Relaxed structures: Cu2GaAlO4

In strained Cu2GaAlO4, one Al atom in 4 was replaced by Zn, Ge or Sn. All runs used one cell of 32 atoms, in which the atoms and the lattice normal to the strained plane relaxed.

Zn substituting for Al in Cu2GaAlO4 (P-3m1), under -1.2% of biaxial strain in the (0001) plane, 1 in 4, spin-polarized, relaxed in PBEsol (VASP):
{"group": "P-3m1", "cell": {"a": 5.753, "c": 11.437}, "sites": [["Al", "3e", 0, 0.5, 0], ["Cu", "2d", "1/3", "2/3", 0.2467], ["Cu", "6i", 0.1729, 0.3459, 0.7535], ["Ga", "1b", 0, 0, 0.5], ["Ga", "3f", 0, 0.5, 0.5], ["O", "2d", "1/3", "2/3", 0.0866], ["O", "2d", "1/3", "2/3", 0.4083], ["O", "6i", 0.1666, 0.3332, 0.5917], ["O", "6i", 0.1767, 0.3534, 0.9125], ["Zn", "1a", 0, 0, 0]]}

Ge substituting for Al in Cu2GaAlO4 (P-3m1), under -1.2% of biaxial strain in the (0001) plane, 1 in 4, relaxed in PBEsol (VASP):
{"group": "P-3m1", "cell": {"a": 5.753, "c": 11.559}, "sites": [["Al", "3e", 0, 0.5, 0], ["Cu", "2d", "1/3", "2/3", 0.2467], ["Cu", "6i", 0.1724, 0.3448, 0.7512], ["Ga", "1b", 0, 0, 0.5], ["Ga", "3f", 0, 0.5, 0.5], ["Ge", "1a", 0, 0, 0], ["O", "2d", "1/3", "2/3", 0.0831], ["O", "2d", "1/3", "2/3", 0.4078], ["O", "6i", 0.1667, 0.3335, 0.5909], ["O", "6i", 0.1698, 0.3397, 0.9143]]}

Sn substituting for Al in Cu2GaAlO4 (P-3m1), under -1.2% of biaxial strain in the (0001) plane, 1 in 4, relaxed in PBEsol (VASP):
{"group": "P-3m1", "cell": {"a": 5.753, "c": 11.658}, "sites": [["Al", "3e", 0, 0.5, 0], ["Cu", "2d", "1/3", "2/3", 0.2477], ["Cu", "6i", 0.1738, 0.3476, 0.7489], ["Ga", "1b", 0, 0, 0.5], ["Ga", "3f", 0, 0.5, 0.5], ["O", "2d", "1/3", "2/3", 0.0845], ["O", "2d", "1/3", "2/3", 0.4082], ["O", "6i", 0.1667, 0.3334, 0.59], ["O", "6i", 0.1787, 0.3574, 0.9114], ["Sn", "1a", 0, 0, 0]]}
